Relaxed structures: TaAu5

In TaAu5, a fraction x of the Ta atoms was replaced by V. Every composition used one cell of 12 atoms with 2 of these sites, and the atoms and the lattice relaxed.

TaAu5 (Amm2), relaxed in PBEsol:
{"group": "Amm2", "cell": {"a": 4.829, "b": 8.543, "c": 4.921}, "sites": [["Au", "2b", 0.5, 0, 0.3213], ["Au", "4d", 0, 0.1667, 0.4996], ["Au", "4e", 0.5, 0.1605, 0.8401], ["Ta", "2a", 0, 0, 0.9994]]}

TaAu5 (Amm2), relaxed in r2SCAN:
{"group": "Amm2", "cell": {"a": 4.886, "b": 8.594, "c": 4.952}, "sites": [["Au", "2b", 0.5, 0, 0.3202], ["Au", "4d", 0, 0.1667, 0.4998], ["Au", "4e", 0.5, 0.16, 0.8403], ["Ta", "2a", 0, 0, 0.9997]]}

TaAu5 (Amm2), relaxed in HSE06:
{"group": "Amm2", "cell": {"a": 4.884, "b": 8.582, "c": 4.946}, "sites": [["Au", "2b", 0.5, 0, 0.3208], ["Au", "4d", 0, 0.1667, 0.4998], ["Au", "4e", 0.5, 0.1603, 0.84], ["Ta", "2a", 0, 0, 0.9997]]}

TaVAu10 (Imm2), spin-polarized, not the ground state, relaxed in r2SCAN (doubtful):
{"group": "Imm2", "cell": {"a": 8.61, "b": 9.706, "c": 4.962}, "sites": [["Au", "4c", 0.166, 0, 0.4962], ["Au", "4c", 0.1663, 0.5, 0.5014], ["Au", "4d", 0, 0.2485, 0.6789], ["Au", "8e", 0.1614, 0.2542, 0.1628], ["Ta", "2b", 0, 0.5, 0.9979], ["V", "2a", 0, 0, 0.9982]]}

TaVAu10 (Imm2), spin-polarized, not the ground state, relaxed in HSE06 (doubtful):
{"group": "Imm2", "cell": {"a": 8.608, "b": 9.707, "c": 4.986}, "sites": [["Au", "4c", 0.1655, 0.5, 0.5015], ["Au", "4c", 0.168, 0, 0.496], ["Au", "4d", 0, 0.2494, 0.6776], ["Au", "8e", 0.162, 0.2543, 0.1632], ["Ta", "2b", 0, 0.5, 0.9989], ["V", "2a", 0, 0, 0.9978]]}

VAu5 (Amm2), spin-polarized, relaxed in PBEsol:
{"group": "Amm2", "cell": {"a": 4.751, "b": 8.497, "c": 4.9}, "sites": [["Au", "2b", 0.5, 0, 0.3247], ["Au", "4d", 0, 0.1667, 0.4997], ["Au", "4e", 0.5, 0.1622, 0.8381], ["V", "2a", 0, 0, 0.9997]]}
